Computed properties of BaPbIn4O8 (Pm)

This crystal was modelled from BaAl2O4 (Ama2) by replacing 50% of the Ba by Pb in an ordered pattern, then replacing Al by In.

VASP relaxed the cell in r2SCAN, with PBE PAW potentials (O, In_d, Ba_sv_GW, Pb_d), a 520 eV cutoff, Gaussian smearing of 0.02 eV. That geometry also served for the hybrid HSE06 (VASP). A copy was also relaxed with PBEsol (VASP) and the machine-learned potential SevenNet-l3i5.

Computing times, on virtual CPUs of a shared Intel Xeon server
Method | k-points | One run
r2SCAN (VASP) | 3×5×5 | not given
r2SCAN (GPAW) | 3×5×5 | 34 min on 8 CPUs
PBEsol (VASP) | 3×5×5 | not given
LAK (VASP) | 3×5×5 | not given
HSE06 (VASP) | 2×3×3 | not given
DD-PBE0 (VASP) | 2×3×3 | not given
HSE06+BSE (VASP) | 3×5×5 | not given
SevenNet-l3i5 | n/a | under 1 s on 1 CPU
One run is the wall time to compute the 14-atom cell from scratch, at fixed geometry with those k-points, plus any analysis of its bands, orbitals and charges, which differs between methods. One run of DD-PBE0 (VASP) leaves out the run for its permittivity. The time of a method with +BSE in its name includes its semilocal bands and screening, but not the run whose gap it borrows.

Spin-orbit coupling is left out of the properties listed below, though the crystal holds Pb.

Monoclinic, Pm (No. 6), with a = 5.706 Å, b = 9.094 Å, c = 5.779 Å, β = 118.0°
O 2c (0.978, 0.207, 0.644), 1b (0.677, 1/2, 0.502), 1a (0.492, 0, 0.877), 2c (0.642, 0.327, 0.971), 2c (0.323, 0.203, 0.316)
In 2c (0.657, 0.296, 0.331), 2c (0.351, 0.197, 0.681)
Pb 1b (0.918, 1/2, 0.936)
Ba 1a (0.011, 0, 0.990)

Ba has 6 O at 2.64 to 3.10 Å; In has 4 O at 2.04 to 2.08 Å; Pb has 3 O at 2.22 to 2.30 Å.

At 0 K, SevenNet-l3i5 finds no imaginary vibration in a supercell of 56 atoms.

Band gap (eV): r2SCAN gives 2.58, HSE06 gives 3.37, PBEsol gives 2.02
Formation energy (eV/atom): r2SCAN gives −1.785, PBEsol gives −1.614, SevenNet-l3i5 gives −1.571
Volume per atom (Å³): r2SCAN gives 18.92, PBEsol gives 18.60, SevenNet-l3i5 gives 20.00
Bulk modulus (GPa): SevenNet-l3i5 gives 41
Harmonic-mean electron mass (m_e): r2SCAN gives 0.544, PBEsol gives 0.533

In r2SCAN the gap is nearly direct; the valence edge is mainly O p; the conduction edge is mainly In s and O p. Excitons were added by the Bethe-Salpeter equation (HSE06+BSE, in VASP), on r2SCAN bands moved rigidly to the gap of HSE06. The equation's k-mesh and limited bands can put its refractive index 5% off, or 10% near the absorption edge. HSE06's gap is often 1 to 3 eV too narrow in a wide-gap crystal, and about 1 eV in a thin film, which puts the excitons too low by as much, and an index up to 15% too high. In HSE06+BSE, the mean refractive index at 589 nm is 2.25.